Relaxed structures: Rb2SnBr6

In Rb2SnBr6, every Br atom was replaced by F, Cl or I. Each began in the structure of Rb2SnBr6, and the atoms and the lattice relaxed within its symmetry.

Rb2SnBr6 (Fm-3m), relaxed in PBEsol+D3 (SIESTA):
{"group": "Fm-3m", "cell": {"a": 10.599}, "sites": [["Br", "24e", 0, 0, 0.2492], ["Rb", "8c", 0.25, 0.25, 0.25], ["Sn", "4a", 0, 0, 0]]}

Rb2SnF6 (Fm-3m), unstable to distortion according to a learned potential, relaxed in r2SCAN (VASP):
{"group": "Fm-3m", "cell": {"a": 8.705}, "sites": [["F", "24e", 0, 0, 0.2273], ["Rb", "8c", 0.25, 0.25, 0.25], ["Sn", "4a", 0, 0, 0]]}

Rb2SnF6 (Fm-3m), unstable to distortion according to a learned potential, relaxed in PBEsol (ABINIT):
{"group": "Fm-3m", "cell": {"a": 8.801}, "sites": [["F", "24e", 0, 0, 0.2246], ["Rb", "8c", 0.25, 0.25, 0.25], ["Sn", "4a", 0, 0, 0]]}

Rb2SnF6 (Fm-3m), unstable to distortion according to a learned potential, relaxed in PBEsol+D3 (SIESTA):
{"group": "Fm-3m", "cell": {"a": 8.634}, "sites": [["F", "24e", 0, 0, 0.2318], ["Rb", "8c", 0.25, 0.25, 0.25], ["Sn", "4a", 0, 0, 0]]}

Rb2SnCl6 (Fm-3m), relaxed in PBEsol (ABINIT):
{"group": "Fm-3m", "cell": {"a": 10.143}, "sites": [["Cl", "24e", 0, 0, 0.2411], ["Rb", "8c", 0.25, 0.25, 0.25], ["Sn", "4a", 0, 0, 0]]}

Rb2SnCl6 (Fm-3m), relaxed in PBEsol+D3 (SIESTA):
{"group": "Fm-3m", "cell": {"a": 10.069}, "sites": [["Cl", "24e", 0, 0, 0.2457], ["Rb", "8c", 0.25, 0.25, 0.25], ["Sn", "4a", 0, 0, 0]]}

Rb2SnI6 (Fm-3m), unstable to distortion according to a learned potential, relaxed in PBEsol+D3 (SIESTA):
{"group": "Fm-3m", "cell": {"a": 11.458}, "sites": [["I", "24e", 0, 0, 0.2518], ["Rb", "8c", 0.25, 0.25, 0.25], ["Sn", "4a", 0, 0, 0]]}

Rb2SnCl6 (Fm-3m), held on the lattice of Rb2SnBr6, relaxed in r2SCAN (VASP):
{"group": "Fm-3m", "cell": {"a": 10.756}, "sites": [["Cl", "24e", 0, 0, 0.2287], ["Rb", "8c", 0.25, 0.25, 0.25], ["Sn", "4a", 0, 0, 0]]}

Rb2SnCl6 (Fm-3m), held on the lattice of Rb2SnBr6, relaxed in PBEsol (ABINIT):
{"group": "Fm-3m", "cell": {"a": 10.641}, "sites": [["Cl", "24e", 0, 0, 0.2309], ["Rb", "8c", 0.25, 0.25, 0.25], ["Sn", "4a", 0, 0, 0]]}

Rb2SnCl6 (Fm-3m), held on the lattice of Rb2SnBr6, relaxed in PBEsol+D3 (SIESTA):
{"group": "Fm-3m", "cell": {"a": 10.599}, "sites": [["Cl", "24e", 0, 0, 0.2347], ["Rb", "8c", 0.25, 0.25, 0.25], ["Sn", "4a", 0, 0, 0]]}
